Relaxed structures: LaFeO3

In LaFeO3 at 2 GPa, every Fe atom was replaced by V or Ni. Each began in the structure of LaFeO3, and the atoms and the lattice relaxed at 2 GPa within its symmetry.

LaFeO3 (Pm-3m), at 2 GPa, spin-polarized, relaxed in PBE (Quantum ESPRESSO):
{"group": "Pm-3m", "cell": {"a": 3.862}, "sites": [["Fe", "1a", 0, 0, 0], ["La", "1b", 0.5, 0.5, 0.5], ["O", "3d", 0, 0, 0.5]]}

LaFeO3 (Pm-3m), at 2 GPa, spin-polarized, relaxed in PBEsol (GPAW):
{"group": "Pm-3m", "cell": {"a": 3.806}, "sites": [["Fe", "1a", 0, 0, 0], ["La", "1b", 0.5, 0.5, 0.5], ["O", "3d", 0, 0, 0.5]]}

LaFeO3 (Pm-3m), at 2 GPa, spin-polarized, relaxed in SCAN (VASP) (doubtful):
{"group": "Pm-3m", "cell": {"a": 3.867}, "sites": [["Fe", "1a", 0, 0, 0], ["La", "1b", 0.5, 0.5, 0.5], ["O", "3d", 0, 0, 0.5]]}

LaVO3 (Pm-3m), at 2 GPa, spin-polarized, relaxed in PBE (Quantum ESPRESSO):
{"group": "Pm-3m", "cell": {"a": 3.902}, "sites": [["La", "1b", 0.5, 0.5, 0.5], ["O", "3d", 0, 0, 0.5], ["V", "1a", 0, 0, 0]]}

LaVO3 (Pm-3m), at 2 GPa, spin-polarized, relaxed in PBEsol (GPAW) (doubtful):
{"group": "Pm-3m", "cell": {"a": 3.837}, "sites": [["La", "1b", 0.5, 0.5, 0.5], ["O", "3d", 0, 0, 0.5], ["V", "1a", 0, 0, 0]]}

LaVO3 (Pm-3m), at 2 GPa, spin-polarized, relaxed in SCAN (VASP):
{"group": "Pm-3m", "cell": {"a": 3.883}, "sites": [["La", "1b", 0.5, 0.5, 0.5], ["O", "3d", 0, 0, 0.5], ["V", "1a", 0, 0, 0]]}

LaNiO3 (Pm-3m), at 2 GPa, relaxed in PBE (Quantum ESPRESSO):
{"group": "Pm-3m", "cell": {"a": 3.82}, "sites": [["La", "1b", 0.5, 0.5, 0.5], ["Ni", "1a", 0, 0, 0], ["O", "3d", 0, 0, 0.5]]}

LaNiO3 (Pm-3m), at 2 GPa, relaxed in PBEsol (GPAW):
{"group": "Pm-3m", "cell": {"a": 3.774}, "sites": [["La", "1b", 0.5, 0.5, 0.5], ["Ni", "1a", 0, 0, 0], ["O", "3d", 0, 0, 0.5]]}

LaNiO3 (Pm-3m), at 2 GPa, relaxed in SCAN (VASP):
{"group": "Pm-3m", "cell": {"a": 3.794}, "sites": [["La", "1b", 0.5, 0.5, 0.5], ["Ni", "1a", 0, 0, 0], ["O", "3d", 0, 0, 0.5]]}
